Crystal record: ScAg5 (C2/m)

The starting structure is a calculated one from the Alexandria database (agm003195363).

Method
The geometry is from r2SCAN (our DFT code, 500 eV cutoff) under symmetry constraints. Values from the hybrid HSE06 (our DFT code), PBEsol (our DFT code) and the machine-learned potential PET-MAD-S 1.6 follow a separate relaxation.

Computing times, on virtual CPUs of a shared AMD EPYC server
Method | k-points | One run
r2SCAN (our DFT code) | 10×10×7 | 2.2 min on 1 CPU
r2SCAN (VASP) | 10×10×7 | not given
PBEsol (our DFT code) | 10×10×7 | 79 s on 1 CPU
r2SCAN (our DFT code, second run) | 10×10×7 | 88 s on 1 CPU
HSE06 (our DFT code) | 8×8×6 | 82 s on 6 CPUs
HSEsol (our DFT code) | 8×8×6 | 89 s on 6 CPUs
PET-MAD-S 1.6 | n/a | under 1 s on 1 CPU
One run is the wall time to compute the 6-atom cell from scratch, at fixed geometry with those k-points, plus any analysis of its bands, orbitals and charges, which differs between methods.

HSE06 tends to make a metal's bands too wide and its moments too large, so a GGA is often nearer to measurement. The density of states is a broadened average over interpolated bands, and can be 20% or more from the value at the Fermi level itself. The k-mesh alone can make changes of about 3% in the density of states, so its trend here is hardly resolved.

Structure
The crystal is monoclinic (C2/m). Its primitive cell in fractional coordinates:
a, b, c = 5.086, 5.086, 5.99 Å; α, β, γ = 106.36°, 106.36°, 46.69°
Sc 0 0 0
Ag 0 0 0.5
Ag 0.333 0.333 0.168
Ag 0.667 0.667 0.832
Ag 0.3334 0.3334 0.6634
Ag 0.6666 0.6666 0.3366

Properties
Property | r2SCAN | HSE06 | PBEsol | PET-MAD-S 1.6
Formation energy (eV/atom) | −0.101 | −0.098 | −0.134 | −0.123
Volume per atom (Å³) | 17.89 | 18.28 | 17.25 | 17.91
Bulk modulus (GPa) | n/a | n/a | 110 | 86
Density of states at E_F (states/eV per atom) | 0.45 | 0.39 | 0.46 | n/a
Shear modulus (GPa) | n/a | n/a | 34 | 29
Debye temperature from elasticity (K) | n/a | n/a | 247 | 231
Highest phonon at Γ (cm⁻¹) | n/a | n/a | 211 | 207

It has no band gap in r2SCAN. It has none in HSE06 or HSEsol either.

Stability
At 0 K, PBEsol finds no imaginary vibration at the zone centre.